Trigonal Co2PtCu2 from first principles

This crystal was modelled from Co2NiCu2 (R-3m; itself made from Cu by substitution) by replacing Ni by Pt.

PBEsol: plane-wave DFT (VASP), gave the structure
SevenNet-0: machine-learned potential, relaxed for itself
r2SCAN: meta-GGA DFT (VASP), at the PBEsol geometry

Computing times, on virtual CPUs of a shared Intel Xeon server
Method | k-points | One run
PBEsol (VASP) | 17×17×17 | not given
r2SCAN (VASP) | 17×17×17 | not given
r2SCAN-L (VASP) | 17×17×17 | not given
SevenNet-0 | n/a | under 1 s on 1 CPU
PBEsol+DMFT (w2dynamics) | 16×16×16 | 12 min on 8 CPUs
One run is the wall time to compute the 5-atom cell from scratch, at fixed geometry with those k-points, plus any analysis of its bands, orbitals and charges, which differs between methods. DMFT's k-points and times are for primitive cells, which can have fewer atoms, and one run covers its bands and all the iterations of its loop.

The density of states is a broadened average over interpolated bands, and can be 20% or more from the value at the Fermi level itself. The spins were started parallel, and another order may lie lower.

The crystal is trigonal, R-3m (No. 166, hexagonal axes), with a = 2.590 Å, c = 31.033 Å. Its sites are Co 6c (0, 0, 0.4028); Pt 3a (0, 0, 0); Cu 6c (0, 0, 0.1994).

At 0 K, SevenNet-0 finds no imaginary vibration in a supercell of 80 atoms. In PBEsol it is unstable against its elements.

Formation energy (eV/atom): PBEsol gives 0.097, SevenNet-0 gives 0.105
Spin moment per atom (μB): PBEsol gives 0.72, r2SCAN gives 0.78
Volume per atom (Å³): PBEsol gives 12.02, SevenNet-0 gives 12.47
Bulk modulus (GPa): SevenNet-0 gives 187
Density of states at E_F (states/eV per atom): PBEsol gives 0.88, r2SCAN gives 0.64

It has no band gap in PBEsol, and the states at the Fermi level are mainly Co d. Dynamical mean-field theory (PBEsol+DMFT in w2dynamics; U = 7.3 eV and J = 0.88 eV on Co d) describes the paramagnet at 600 K. Such results depend on U and J. The paramagnet is a metal whose quasiparticles are damped, so its mass enhancement is rough. It has a mass enhancement of 3.4 and unscreened d moments of up to 1.3 μB.